Relaxed structures: Ge3Si3N8

In Ge3Si3N8, one Si atom in 6 (site 2 of 3) was replaced by Al, Ga or Ce. All runs used one cell of 28 atoms, in which the atoms and the lattice relaxed.

Ge3Si3N8 (Pm), relaxed in LDA (VASP):
{"group": "Pm", "cell": {"a": 7.77, "b": 2.978, "c": 7.802, "beta": 119.72}, "sites": [["Ge", "1a", 0.1666, 0, 0.7616], ["Ge", "1a", 0.5975, 0, 0.8293], ["Ge", "1b", 0.4089, 0.5, 0.1763], ["N", "1a", 0.3303, 0, 0.6581], ["N", "1a", 0.3348, 0, 0.0267], ["N", "1a", 0.6956, 0, 0.6571], ["N", "1a", 0.9718, 0, 0.305], ["N", "1b", 0.0165, 0.5, 0.697], ["N", "1b", 0.2939, 0.5, 0.3335], ["N", "1b", 0.6769, 0.5, 0.3387], ["N", "1b", 0.6828, 0.5, 0.9838], ["Si", "1a", 0.2292, 0, 0.4049], ["Si", "1b", 0.7628, 0.5, 0.5888], ["Si", "1b", 0.8325, 0.5, 0.2392]]}

Al substituting for Si (site 2 of 3) in Ge3Si3N8 (Pm), 1 in 6, spin-polarized, relaxed in LDA (VASP):
28
Lattice="0 -5.9833 0 7.8131 0 0.0233 3.927 2.9917 6.8307" pbc="T T T"
N 5.344 -2.99 0.207
N 5.344 -0.002 0.207
Ge 5.328 -4.487 1.211
Ge 5.333 -1.496 1.222
Si 2.254 -4.487 1.621
Si 2.253 -1.496 1.63
N 1.419 -2.99 2.076
N 1.419 -0.001 2.076
N 3.849 -4.487 2.242
N 6.829 -4.487 2.313
N 3.861 -1.496 2.332
N 6.842 -1.496 2.291
Si 7.616 -2.99 2.79
Si 7.616 -0.002 2.79
Al 4.182 1.496 4.035
Si 4.169 -1.496 4.065
N 7.804 -2.976 4.517
N 4.98 -2.924 4.522
N 4.98 -0.068 4.522
N 7.804 -0.016 4.517
N 10.384 -1.496 4.755
N 10.328 1.496 4.761
Ge 9.488 -2.996 5.227
Ge 9.488 0.004 5.227
Ge 6.368 -2.976 5.675
Ge 6.368 -0.016 5.675
N 6.352 -1.496 6.73
N 6.359 1.496 6.723

Ga substituting for Si (site 2 of 3) in Ge3Si3N8 (Pm), 1 in 6, spin-polarized, relaxed in LDA (VASP):
28
Lattice="0 -5.9935 0 7.8368 0 0.0284 3.9432 2.9968 6.8383" pbc="T T T"
N 5.367 -2.994 0.211
N 5.367 -0.003 0.211
Ge 5.358 -4.495 1.21
Ge 5.353 -1.498 1.229
Si 2.259 -4.495 1.624
Si 2.264 -1.498 1.635
N 1.426 -2.995 2.078
N 1.426 -0.002 2.078
N 3.865 -4.495 2.22
N 6.857 -4.495 2.315
N 3.875 -1.498 2.338
N 6.87 -1.498 2.289
Si 7.643 -2.994 2.794
Si 7.643 -0.003 2.794
Si 4.172 -1.498 4.073
Ga 4.206 1.498 4.05
N 7.825 -2.976 4.524
N 5.008 -2.901 4.548
N 5.008 -0.096 4.548
N 7.825 -0.021 4.524
N 10.408 -1.498 4.76
N 10.316 1.498 4.752
Ge 9.506 -2.996 5.235
Ge 9.506 -0.001 5.235
Ge 6.399 -2.978 5.691
Ge 6.399 -0.019 5.691
N 6.387 -1.498 6.745
N 6.385 1.498 6.732
